Crystal record: Al2AsPS4Se4 (P-4)

This crystal was modelled from AlPS2Se2 (P-4; itself made from AlPS4 by substitution) by making a 2 + 2 superlattice of P and As (001) planes.

The geometry is from PBE+D3(BJ) (GPAW, 400 eV cutoff) under symmetry constraints. Single-point runs followed with the hybrid HSE06 (VASP). Values from the machine-learned potential PET-MAD-S 1.6+D3(BJ) follow a separate relaxation.

Computing times, on virtual CPUs of a shared server
Method | k-points | One run
PBE+D3(BJ) (GPAW) | 4×4×1 | 3.7 min on 2 CPUs
r2SCAN+D3(BJ) (VASP) | 4×4×1 | not given
HSE06 (VASP) | 2×2×1 | not given
PET-MAD-S 1.6+D3(BJ) | n/a | under 1 s on 1 CPU
One run is the wall time to compute the 24-atom cell from scratch, at fixed geometry with those k-points, plus any analysis of its bands, orbitals and charges, which differs between methods.

The formation energy's elemental references include orthorhombic P and the S8 molecule.

data_Al2AsPS4Se4
_symmetry_space_group_name_H-M 'P-4'
_symmetry_Int_Tables_number 81
_cell_length_a 5.98
_cell_length_b 5.98
_cell_length_c 16.988
_cell_angle_alpha 90
_cell_angle_beta 90
_cell_angle_gamma 90
loop_
_atom_site_label
_atom_site_fract_x
_atom_site_fract_y
_atom_site_fract_z
Al1 0.5 0.5 0.3676
Al2 0.5 0.5 0.1303
As1 0.5 0 0.3705
P1 0 0.5 0.1279
S1 0.695 0.2406 0.2983
S2 0.223 0.3093 0.1946
Se1 0.2814 0.2493 0.4472
Se2 0.2319 0.7148 0.0563

Band gap (eV): PBE+D3(BJ) gives 1.28, HSE06 gives 2.22
Formation energy (eV/atom): PBE+D3(BJ) gives −0.433, PET-MAD-S 1.6+D3(BJ) gives −0.554
Volume per atom (Å³): PBE+D3(BJ) gives 25.32, PET-MAD-S 1.6+D3(BJ) gives 26.29
Bulk modulus (GPa): PET-MAD-S 1.6+D3(BJ) gives 18

In PBE+D3(BJ) the gap is indirect; the valence edge is mainly Se p and S p; the conduction edge is mainly Se p, S p and As s.

At 0 K, PET-MAD-S 1.6+D3(BJ) finds no imaginary vibration at the zone centre.